Cr2NbWN4 (P3m1)

Cr2NbWN4 was derived from Cr2TaWN4 (P3m1; itself made from WN by substitution) by replacing Ta by Nb.

How was it computed?
The geometry is from r2SCAN (VASP, 520 eV cutoff) under symmetry constraints. Single-point runs followed with the hybrid HSE06 (VASP). Values from PBEsol (VASP) follow a separate relaxation.

Computing times, on virtual CPUs of a shared AMD EPYC server
Method | k-points | One run
r2SCAN (VASP) | 13×13×4 | not given
r2SCAN (GPAW) | 13×13×4 | 6.9 min on 8 CPUs
PBEsol (VASP) | 13×13×4 | not given
v2-sregTM (VASP) | 13×13×4 | not given
SCAN (VASP) | 13×13×4 | not given
HSE06 (VASP) | 10×10×4 | not given
RPA@r2SCAN (VASP) | n/a | not given
PBEsol+DMFT (w2dynamics) | 16×16×4 | not given
One run is the wall time to compute the 8-atom cell from scratch, at fixed geometry with those k-points, plus any analysis of its bands, orbitals and charges, which differs between methods. HSE06 (VASP) takes its exact exchange from every second k-point along each axis. The RPA's time for a cell covers about twenty starts of its program, on the primitive cell and several k-meshes, which count as one run. DMFT's k-points and times are for primitive cells, which can have fewer atoms, and one run covers its bands and all the iterations of its loop.

The properties listed below are for a state with no moment on Cr. HSE06 tends to make a metal's bands too wide and its moments too large, so a GGA is often nearer to measurement. The density of states is a broadened average over interpolated bands, and can be 20% or more from the value at the Fermi level itself.

Where are the atoms?
data_Cr2NbWN4
_symmetry_space_group_name_H-M 'P3m1'
_symmetry_Int_Tables_number 156
_cell_length_a 3.157
_cell_length_b 3.157
_cell_length_c 10.405
_cell_angle_alpha 90
_cell_angle_beta 90
_cell_angle_gamma 120
loop_
_atom_site_label
_atom_site_fract_x
_atom_site_fract_y
_atom_site_fract_z
N1 0.6667 0.3333 0.9794
N2 0.3333 0.6667 0.263
N3 0.6667 0.3333 0.471
N4 0.3333 0.6667 0.7708
Cr1 0.3333 0.6667 0.4689
Cr2 0.3333 0.6667 0.9569
Nb1 0.6667 0.3333 0.1769
W1 0.6667 0.3333 0.6632

What does the calculation predict?
Formation energy (eV/atom): r2SCAN gives −0.488, PBEsol gives −0.602
Volume per atom (Å³): r2SCAN gives 11.23, PBEsol gives 10.95
Density of states at E_F (states/eV per atom): r2SCAN gives 0.37, HSE06 gives 0.21, PBEsol gives 0.43

It has no band gap in r2SCAN, and the states at the Fermi level are mainly Cr d. It has none in HSE06 either. Dynamical mean-field theory (PBEsol+DMFT in w2dynamics; U = 5.7 eV and J = 0.7 eV on Cr d; U = 3.1 eV and J = 0.48 eV on Nb d; a static U of 6 eV on N p) describes the paramagnet at 600 K. Such results depend on U and J, and some true Mott insulators stay metals. The paramagnet is a Fermi liquid. It has a mass enhancement of 1.3 and no large unscreened d moment.

What is known of its stability?
At 0 K, the machine-learned potential PET-OMat-S finds no imaginary vibration in a supercell of 32 atoms. The RPA's numerical error is about 5 meV per atom in a crystal with a clear gap and 15 in one without, or at times three times that, so it doesn't resolve smaller differences. Its formation energies count from magnetic elements whose own energies can be 0.1 to 0.2 eV per atom off. In RPA@r2SCAN (VASP), at the r2SCAN geometry, this crystal's formation energy from the elements is −0.361 eV/atom.